Crystal record: Ta2NbWP4 (P3m1)

Ta2NbWP4 was derived from Ta2NbWN4 (P3m1; itself made from NbN by substitution) by replacing N by P.

VASP relaxed the cell in PBEsol, with PBE PAW potentials (P, Nb_sv, Ta_pv, W_sv), a 520 eV cutoff, Gaussian smearing of 0.1 eV. A copy was also relaxed with the machine-learned potential PET-OMat-S.

Computing times, on virtual CPUs of a shared server
Method | k-points | One run
PBEsol (VASP) | 13×13×3 | 5 min on 1 CPU
LAK (VASP) | 13×13×3 | 13 min on 2 CPUs
PET-OMat-S | n/a | under 1 s on 1 CPU
One run is the wall time to compute the 8-atom cell from scratch, at fixed geometry with those k-points, plus any analysis of its bands, orbitals and charges, which differs between methods.

A machine-learned potential finds that this structure, once disturbed, distorts and gains at least 149 meV per atom. The density of states is a broadened average over interpolated bands, and can be 20% or more from the value at the Fermi level itself. The formation energy's elemental references include orthorhombic P.

data_Ta2NbWP4
_symmetry_space_group_name_H-M 'P3m1'
_symmetry_Int_Tables_number 156
_cell_length_a 3.284
_cell_length_b 3.284
_cell_length_c 13.127
_cell_angle_alpha 90
_cell_angle_beta 90
_cell_angle_gamma 120
loop_
_atom_site_label
_atom_site_fract_x
_atom_site_fract_y
_atom_site_fract_z
P1 0.6667 0.3333 0.0057
P2 0.6667 0.3333 0.4984
P3 0.3333 0.6667 0.247
P4 0 0 0.7505
Nb1 0.3333 0.6667 0.8737
Ta1 0 0 0.3706
Ta2 0.3333 0.6667 0.6258
W1 0 0 0.1283

Formation energy (eV/atom): PBEsol gives −0.573, PET-OMat-S gives −0.479
Volume per atom (Å³): PBEsol gives 15.33, PET-OMat-S gives 15.81
Bulk modulus (GPa): PET-OMat-S gives 178
Density of states at E_F (states/eV per atom): PBEsol gives 0.44

It has no band gap in PBEsol, and the states at the Fermi level are mainly Ta d, Nb d and W d.

At 0 K, PET-OMat-S finds it unstable, with imaginary vibration in a supercell of 32 atoms (down to 99i cm⁻¹).